Relaxed structures: SnGeBiSb3Te8

In SnGeBiSb3Te8, every Bi atom was replaced by Sc, Ga or In. Each began in the structure of SnGeBiSb3Te8, and the atoms and the lattice relaxed within its symmetry.

SnGeBiSb3Te8 (Pm), relaxed in r2SCAN (VASP):
{"group": "Pm", "cell": {"a": 7.489, "b": 4.344, "c": 14.18, "beta": 100.97}, "sites": [["Bi", "1a", 0.8588, 0, 0.5498], ["Ge", "1b", 0.4945, 0.5, 0.009], ["Sb", "1a", 0.1573, 0, 0.4214], ["Sb", "1b", 0.3559, 0.5, 0.5823], ["Sb", "1b", 0.6311, 0.5, 0.4102], ["Sn", "1a", 0.9974, 0, 0.9974], ["Te", "1a", 0.3025, 0, 0.898], ["Te", "1a", 0.4387, 0, 0.262], ["Te", "1a", 0.5655, 0, 0.6912], ["Te", "1a", 0.7142, 0, 0.1469], ["Te", "1b", 0.0678, 0.5, 0.6889], ["Te", "1b", 0.2078, 0.5, 0.1421], ["Te", "1b", 0.7721, 0.5, 0.8899], ["Te", "1b", 0.9363, 0.5, 0.3109]]}

SnGeBiSb3Te8 (Pm), relaxed in PBE (GPAW):
{"group": "Pm", "cell": {"a": 7.583, "b": 4.37, "c": 13.709, "beta": 101.0}, "sites": [["Bi", "1a", 0.8717, 0, 0.5661], ["Ge", "1b", 0.4917, 0.5, 0.0031], ["Sb", "1a", 0.1497, 0, 0.4199], ["Sb", "1b", 0.3649, 0.5, 0.5789], ["Sb", "1b", 0.6347, 0.5, 0.4141], ["Sn", "1a", 0.9946, 0, 0.9971], ["Te", "1a", 0.2933, 0, 0.886], ["Te", "1a", 0.4414, 0, 0.2757], ["Te", "1a", 0.5667, 0, 0.7006], ["Te", "1a", 0.7026, 0, 0.1395], ["Te", "1b", 0.0789, 0.5, 0.7015], ["Te", "1b", 0.209, 0.5, 0.1401], ["Te", "1b", 0.7653, 0.5, 0.8778], ["Te", "1b", 0.9356, 0.5, 0.2996]]}

SnGeBiSb3Te8 (Pm), relaxed in PBEsol (VASP):
{"group": "Pm", "cell": {"a": 7.398, "b": 4.353, "c": 13.33, "beta": 101.37}, "sites": [["Bi", "1a", 0.8599, 0, 0.5755], ["Ge", "1b", 0.5026, 0.5, 0.0022], ["Sb", "1a", 0.1451, 0, 0.4215], ["Sb", "1b", 0.351, 0.5, 0.5707], ["Sb", "1b", 0.6419, 0.5, 0.4209], ["Sn", "1a", 0.9984, 0, 0.9986], ["Te", "1a", 0.3066, 0, 0.8804], ["Te", "1a", 0.4267, 0, 0.2886], ["Te", "1a", 0.564, 0, 0.7039], ["Te", "1a", 0.702, 0, 0.1331], ["Te", "1b", 0.0846, 0.5, 0.7106], ["Te", "1b", 0.2146, 0.5, 0.1342], ["Te", "1b", 0.779, 0.5, 0.8707], ["Te", "1b", 0.9235, 0.5, 0.2892]]}

SnGeScSb3Te8 (Pm), relaxed in PBE (GPAW):
{"group": "Pm", "cell": {"a": 7.414, "b": 4.282, "c": 14.454, "beta": 100.37}, "sites": [["Ge", "1b", 0.5072, 0.5, 0.0114], ["Sb", "1a", 0.1372, 0, 0.417], ["Sb", "1b", 0.3496, 0.5, 0.5663], ["Sb", "1b", 0.645, 0.5, 0.4185], ["Sc", "1a", 0.8589, 0, 0.5493], ["Sn", "1a", 0.0036, 0, 0.0076], ["Te", "1a", 0.3181, 0, 0.9063], ["Te", "1a", 0.4257, 0, 0.2823], ["Te", "1a", 0.5783, 0, 0.6702], ["Te", "1a", 0.7155, 0, 0.1571], ["Te", "1b", 0.0423, 0.5, 0.6659], ["Te", "1b", 0.2132, 0.5, 0.1547], ["Te", "1b", 0.7832, 0.5, 0.8972], ["Te", "1b", 0.9224, 0.5, 0.2962]]}

SnGeGaSb3Te8 (Pm), relaxed in PBE (GPAW):
{"group": "Pm", "cell": {"a": 7.317, "b": 4.22, "c": 14.129, "beta": 100.23}, "sites": [["Ga", "1a", 0.8594, 0, 0.575], ["Ge", "1b", 0.5014, 0.5, 0.9935], ["Sb", "1a", 0.1182, 0, 0.4197], ["Sb", "1b", 0.3494, 0.5, 0.566], ["Sb", "1b", 0.6688, 0.5, 0.4299], ["Sn", "1a", 0.0053, 0, 0.0095], ["Te", "1a", 0.3042, 0, 0.887], ["Te", "1a", 0.4359, 0, 0.3152], ["Te", "1a", 0.5701, 0, 0.6851], ["Te", "1a", 0.7022, 0, 0.1376], ["Te", "1b", 0.0541, 0.5, 0.6802], ["Te", "1b", 0.2213, 0.5, 0.1396], ["Te", "1b", 0.7883, 0.5, 0.8822], ["Te", "1b", 0.9214, 0.5, 0.2793]]}

SnGeInSb3Te8 (Pm), relaxed in PBE (GPAW):
{"group": "Pm", "cell": {"a": 7.419, "b": 4.271, "c": 14.063, "beta": 100.49}, "sites": [["Ge", "1b", 0.5053, 0.5, 0.9967], ["In", "1a", 0.8584, 0, 0.5746], ["Sb", "1a", 0.1259, 0, 0.4164], ["Sb", "1b", 0.35, 0.5, 0.569], ["Sb", "1b", 0.6586, 0.5, 0.4227], ["Sn", "1a", 0.0029, 0, 0.007], ["Te", "1a", 0.3081, 0, 0.8904], ["Te", "1a", 0.4304, 0, 0.3053], ["Te", "1a", 0.5601, 0, 0.6912], ["Te", "1a", 0.7052, 0, 0.1377], ["Te", "1b", 0.0702, 0.5, 0.6896], ["Te", "1b", 0.2167, 0.5, 0.1385], ["Te", "1b", 0.7857, 0.5, 0.8804], ["Te", "1b", 0.9223, 0.5, 0.2806]]}

SnGeInSb3Te8 (Pm), relaxed in PBEsol (VASP):
{"group": "Pm", "cell": {"a": 7.344, "b": 4.214, "c": 13.572, "beta": 100.11}, "sites": [["Ge", "1b", 0.5014, 0.5, 0.9969], ["In", "1a", 0.8606, 0, 0.5771], ["Sb", "1a", 0.1263, 0, 0.4214], ["Sb", "1b", 0.3517, 0.5, 0.5713], ["Sb", "1b", 0.6536, 0.5, 0.4272], ["Sn", "1a", 0.0012, 0, 0.0023], ["Te", "1a", 0.3068, 0, 0.8826], ["Te", "1a", 0.4321, 0, 0.3014], ["Te", "1a", 0.5627, 0, 0.6983], ["Te", "1a", 0.7041, 0, 0.1336], ["Te", "1b", 0.0682, 0.5, 0.6977], ["Te", "1b", 0.2218, 0.5, 0.1343], ["Te", "1b", 0.7853, 0.5, 0.8718], ["Te", "1b", 0.9243, 0.5, 0.2841]]}

SnGeInSb3Te8 (Pm), held on the lattice of SnGeBiSb3Te8, relaxed in r2SCAN (VASP):
{"group": "Pm", "cell": {"a": 7.606, "b": 4.294, "c": 14.047, "beta": 100.39}, "sites": [["Ge", "1b", 0.5119, 0.5, 0.9986], ["In", "1a", 0.8572, 0, 0.5703], ["Sb", "1a", 0.1232, 0, 0.4146], ["Sb", "1b", 0.3424, 0.5, 0.5629], ["Sb", "1b", 0.6596, 0.5, 0.4218], ["Sn", "1a", 0.0066, 0, 0.0119], ["Te", "1a", 0.3139, 0, 0.8983], ["Te", "1a", 0.4298, 0, 0.3122], ["Te", "1a", 0.5538, 0, 0.6798], ["Te", "1a", 0.7126, 0, 0.1402], ["Te", "1b", 0.0683, 0.5, 0.6821], ["Te", "1b", 0.2084, 0.5, 0.1389], ["Te", "1b", 0.7921, 0.5, 0.8889], ["Te", "1b", 0.9202, 0.5, 0.2794]]}

SnGeInSb3Te8 (Pm), held on the lattice of SnGeBiSb3Te8, relaxed in PBE (GPAW):
{"group": "Pm", "cell": {"a": 7.664, "b": 4.335, "c": 13.624, "beta": 100.78}, "sites": [["Ge", "1b", 0.5025, 0.5, 0.9963], ["In", "1a", 0.8609, 0, 0.576], ["Sb", "1a", 0.1311, 0, 0.4179], ["Sb", "1b", 0.3516, 0.5, 0.573], ["Sb", "1b", 0.6562, 0.5, 0.423], ["Sn", "1a", 0.9996, 0, 0.0037], ["Te", "1a", 0.3066, 0, 0.8871], ["Te", "1a", 0.4304, 0, 0.3027], ["Te", "1a", 0.5635, 0, 0.6956], ["Te", "1a", 0.7086, 0, 0.1364], ["Te", "1b", 0.0723, 0.5, 0.6935], ["Te", "1b", 0.2117, 0.5, 0.1358], ["Te", "1b", 0.7803, 0.5, 0.8751], ["Te", "1b", 0.9247, 0.5, 0.284]]}
